Ba2GaSbS6 (Fm-3m)

Ba2GaSbS6 was modelled from Ba2BiSbS6 (Fm-3m; itself made from Ba2BiSbO6 by substitution) by replacing Bi by Ga.

Method
The geometry is from LDA (VASP, 450 eV cutoff) under symmetry constraints. Values from the machine-learned potential PET-OMat-S follow a separate relaxation.

Computing times, on virtual CPUs of a shared server
Method | k-points | One run
LDA (VASP) | 6×6×6 | 4.3 min on 1 CPU
PET-OMat-S | n/a | under 1 s on 1 CPU
One run is the wall time to compute the 10-atom cell from scratch, at fixed geometry with those k-points, plus any analysis of its bands, orbitals and charges, which differs between methods.

A machine-learned potential finds that this structure, once disturbed, distorts and gains at least 130 meV per atom. The density of states is a broadened average over interpolated bands, and can be 20% or more from the value at the Fermi level itself. The formation energy's elemental references include the S8 molecule.

Structure
The crystal is cubic (Fm-3m). Its primitive cell in fractional coordinates:
a, b, c = 6.893, 6.893, 6.893 Å; α, β, γ = 60°, 60°, 60°
S 0.7446 0.2554 0.7446
S 0.2554 0.7446 0.2554
S 0.2554 0.7446 0.7446
S 0.7446 0.7446 0.2554
S 0.2554 0.2554 0.7446
S 0.7446 0.2554 0.2554
Sb 0 0 0
Ba 0.75 0.75 0.75
Ba 0.25 0.25 0.25
Ga 0.5 0.5 0.5

Properties
Property | Method and value
Formation energy (eV/atom) | LDA gives −1.066, PET-OMat-S gives −0.900
Volume per atom (Å³) | LDA gives 23.16, PET-OMat-S gives 24.85
Bulk modulus (GPa) | PET-OMat-S gives 56
Density of states at E_F (states/eV per atom) | LDA gives 0.45

It has no band gap in LDA, and the states at the Fermi level are mainly S p.

Stability
At 0 K, PET-OMat-S finds it unstable, with imaginary vibration at the zone centre (down to 101i cm⁻¹).